Computed properties of ZrPdSi (P63mc)

ZrPdSi was derived from ZrPdSi (Pnma) by relaxing it anew from a structure of space group P63mc.

How was it computed?
r2SCAN: meta-GGA DFT (VASP), gave the structure
PBEsol: plane-wave DFT (VASP), relaxed for itself
PET-OMat-S: machine-learned potential, relaxed for itself

Computing times, on virtual CPUs of a shared Intel Xeon server
Method | k-points | One run
r2SCAN (VASP) | 10×10×6 | not given
PBEsol (VASP) | 10×10×6 | not given
rSCAN (GPAW) | 10×10×6 | 3.9 min on 4 CPUs
MS0 (VASP) | 10×10×6 | not given
HSE06 (VASP) | 10×10×6 | not given
HSEsol (VASP) | 10×10×6 | not given
PET-OMat-S | n/a | under 1 s on 1 CPU
PBEsol+DMFT (w2dynamics) | 10×10×6 | not given
One run is the wall time to compute the 6-atom cell from scratch, at fixed geometry with those k-points, plus any analysis of its bands, orbitals and charges, which differs between methods. HSE06 (VASP) takes its exact exchange from every second k-point along each axis. HSEsol (VASP) takes its exact exchange from every second k-point along each axis. DMFT's k-points and times are for primitive cells, which can have fewer atoms, and one run covers its bands and all the iterations of its loop.

The density of states is a broadened average over interpolated bands, and can be 20% or more from the value at the Fermi level itself.

What does the calculation predict?
Property | r2SCAN | PBEsol | PET-OMat-S
Formation energy (eV/atom) | −0.919 | −0.943 | −0.875
Volume per atom (Å³) | 17.09 | 16.67 | 17.15
Bulk modulus (GPa) | 155 | 161 | 141
Density of states at E_F (states/eV per atom) | 0.25 | 0.28 | n/a
Shear modulus (GPa) | 73 | 75 | 64
Debye temperature from elasticity (K) | 408 | 411 | 382
Highest phonon at Γ (cm⁻¹) | n/a | 325 | 317

It has no band gap in r2SCAN, and the states at the Fermi level are mainly Zr d and Pd d. It has none in HSE06 or HSEsol either. Dynamical mean-field theory (PBEsol+DMFT in w2dynamics; U = 5.1 eV and J = 0.7 eV on Pd d) describes the paramagnet at 600 K. Such results depend on U and J. The paramagnet is a Fermi liquid. It has a mass enhancement of 1.0 and no large unscreened d moment.

What is known of its stability?
At 0 K, PBEsol finds no imaginary vibration at the zone centre. In r2SCAN another structure, of space group Pnma, lies 130 meV/atom lower.

Where are the atoms?
data_ZrPdSi
_symmetry_space_group_name_H-M 'P63mc'
_symmetry_Int_Tables_number 186
_cell_length_a 4.222
_cell_length_b 4.222
_cell_length_c 6.642
_cell_angle_alpha 90
_cell_angle_beta 90
_cell_angle_gamma 120
loop_
_atom_site_label
_atom_site_fract_x
_atom_site_fract_y
_atom_site_fract_z
Si1 0.6667 0.3333 0.2798
Zr1 0 0 0.0009
Pd1 0.3333 0.6667 0.1861